Relaxed structures: V2Cu

In V2Cu, every V atom was replaced by Ti, Nb or Ta. Each began in the structure of V2Cu, and the atoms and the lattice relaxed within its symmetry.

V2Cu (P21/m), relaxed in PBEsol:
{"group": "P2_1/m", "cell": {"a": 2.423, "b": 4.227, "c": 7.257, "beta": 93.8}, "sites": [["Cu", "2e", 0.4213, 0.25, 0.9108], ["V", "2e", 0.0115, 0.25, 0.2376], ["V", "2e", 0.3265, 0.75, 0.4247]]}

V2Cu (P21/m), relaxed in HSE06:
{"group": "P2_1/m", "cell": {"a": 2.428, "b": 4.295, "c": 7.28, "beta": 93.76}, "sites": [["Cu", "2e", 0.4044, 0.25, 0.9103], ["V", "2e", 0.012, 0.25, 0.2416], ["V", "2e", 0.3299, 0.75, 0.4303]]}

Ti2Cu (P21/m), relaxed in PBEsol:
{"group": "P2_1/m", "cell": {"a": 2.773, "b": 4.35, "c": 7.354, "beta": 97.39}, "sites": [["Cu", "2e", 0.4553, 0.75, 0.8969], ["Ti", "2e", 0.0435, 0.75, 0.1995], ["Ti", "2e", 0.2569, 0.25, 0.4395]]}

Nb2Cu (P21/m), relaxed in r2SCAN:
{"group": "P2_1/m", "cell": {"a": 2.693, "b": 4.501, "c": 7.867, "beta": 94.5}, "sites": [["Cu", "2e", 0.4419, 0.25, 0.9109], ["Nb", "2e", 0.0074, 0.25, 0.2144], ["Nb", "2e", 0.328, 0.75, 0.4166]]}

Nb2Cu (P21/m), relaxed in PBEsol:
{"group": "P2_1/m", "cell": {"a": 2.672, "b": 4.469, "c": 7.8, "beta": 94.27}, "sites": [["Cu", "2e", 0.4436, 0.25, 0.9113], ["Nb", "2e", 0.0072, 0.25, 0.2155], ["Nb", "2e", 0.328, 0.75, 0.4166]]}

Ta2Cu (P21/m), relaxed in PBEsol:
{"group": "P2_1/m", "cell": {"a": 2.764, "b": 4.478, "c": 7.595, "beta": 94.21}, "sites": [["Cu", "2e", 0.4402, 0.25, 0.9092], ["Ta", "2e", 0.005, 0.75, 0.7836], ["Ta", "2e", 0.3202, 0.75, 0.4211]]}

Ta2Cu (P21/m), relaxed in HSE06:
{"group": "P2_1/m", "cell": {"a": 2.768, "b": 4.625, "c": 7.583, "beta": 94.33}, "sites": [["Cu", "2e", 0.4296, 0.25, 0.9079], ["Ta", "2e", 0.0096, 0.75, 0.7792], ["Ta", "2e", 0.318, 0.75, 0.4251]]}

Nb2Cu (P21/m), held on the lattice of V2Cu, relaxed in r2SCAN:
{"group": "P2_1/m", "cell": {"a": 2.444, "b": 4.26, "c": 7.279, "beta": 93.96}, "sites": [["Cu", "2e", 0.4351, 0.25, 0.9117], ["Nb", "2e", 0.0094, 0.25, 0.2151], ["Nb", "2e", 0.3262, 0.75, 0.4154]]}

Nb2Cu (P21/m), held on the lattice of V2Cu, relaxed in PBEsol:
{"group": "P2_1/m", "cell": {"a": 2.423, "b": 4.227, "c": 7.257, "beta": 93.8}, "sites": [["Cu", "2e", 0.4377, 0.25, 0.9123], ["Nb", "2e", 0.0086, 0.25, 0.2163], ["Nb", "2e", 0.326, 0.75, 0.4153]]}
